Relaxed structures: InGaAlAs3

One point defect at a time was put into InGaAlAs3: In-on-Al antisite (site 2 of 2); As vacancy (next to 2 Al and 2 In). The perfect cell has 36 atoms. Its lattice was held, and the atoms relaxed.

A neutral In-on-Al antisite (site 2 of 2) in InGaAlAs3 (Cm), 36-atom cell, relaxed in LDA:
36
Lattice="-7.5473 -6.0722 -0.0028 -7.5473 6.0722 -0.0028 2.6497 0 -9.3219" pbc="T T T"
Ga -0.809 -2.024 -8.784
Ga -8.382 0.014 -8.765
Ga -0.834 2.01 -8.763
In -4.357 4.048 -8.265
In -4.352 -4.059 -8.249
In -4.352 0.011 -8.249
As -4.583 -2.024 -6.701
As -12.146 -0.004 -6.69
As -4.599 2.028 -6.687
As -8.045 -4.047 -6.363
As -8.045 -0.001 -6.363
As -8.042 4.048 -6.372
Al -6.814 -2.024 -5.711
Al 0.717 0 -5.675
Al -6.831 2.024 -5.678
Ga -2.665 -2.024 -5.212
Ga -10.218 0.002 -5.231
Ga -2.67 2.022 -5.228
As -10.448 -2.024 -3.922
As -2.791 0.009 -3.855
As -10.338 2.015 -3.858
As -6.439 -2.024 -3.33
As -14.12 0.012 -3.269
As -6.573 2.012 -3.266
In -5.07 -4.07 -2.636
In -5.07 0.022 -2.636
In -5.14 4.048 -2.631
In -8.677 -2.024 -2.071
Al -1.142 -0.018 -2.078
Al -8.689 2.042 -2.081
As -8.913 4.048 -0.72
As -8.927 -4.152 -0.644
As -8.927 0.104 -0.644
As -12.215 -2.024 -0.079
As -4.683 -0.007 -0.072
As -12.231 2.031 -0.075

A neutral As vacancy (next to 2 Al and 2 In) in InGaAlAs3 (Cm), 36-atom cell, relaxed in LDA:
35
Lattice="-7.5473 -6.0722 -0.0028 -7.5473 6.0722 -0.0028 2.6497 0 -9.3219" pbc="T T T"
Ga -0.801 -2.033 -8.81
Ga -8.333 0 -8.782
Ga -0.801 2.033 -8.81
In -4.333 0 -8.278
In -4.294 -4.075 -8.224
In -4.294 4.075 -8.224
As -4.585 -2.019 -6.697
As -4.585 2.019 -6.697
As -12.157 0 -6.618
As -8.034 -4.057 -6.353
As -7.986 0 -6.36
As -8.034 4.057 -6.353
Al -6.808 -2.044 -5.649
Al -6.808 2.044 -5.649
Al 0.709 0 -5.536
Ga -2.673 -2.08 -5.206
Ga -10.148 0 -5.212
Ga -2.673 2.08 -5.206
As -2.786 0 -3.894
As -10.435 -1.986 -3.817
As -10.435 1.986 -3.817
As -6.502 -2.195 -3.238
As -6.502 2.195 -3.238
In -5.288 -4.554 -2.722
In -5.122 0 -2.656
In -5.288 4.554 -2.722
Al -8.679 -2.017 -2.127
Al -8.679 2.017 -2.127
Al -1.313 0 -1.999
As -8.848 -4.026 -0.711
As -8.877 0 -0.741
As -8.848 4.026 -0.711
As -12.21 -1.986 -0.154
As -12.21 1.986 -0.154
As -4.648 0 -0.093
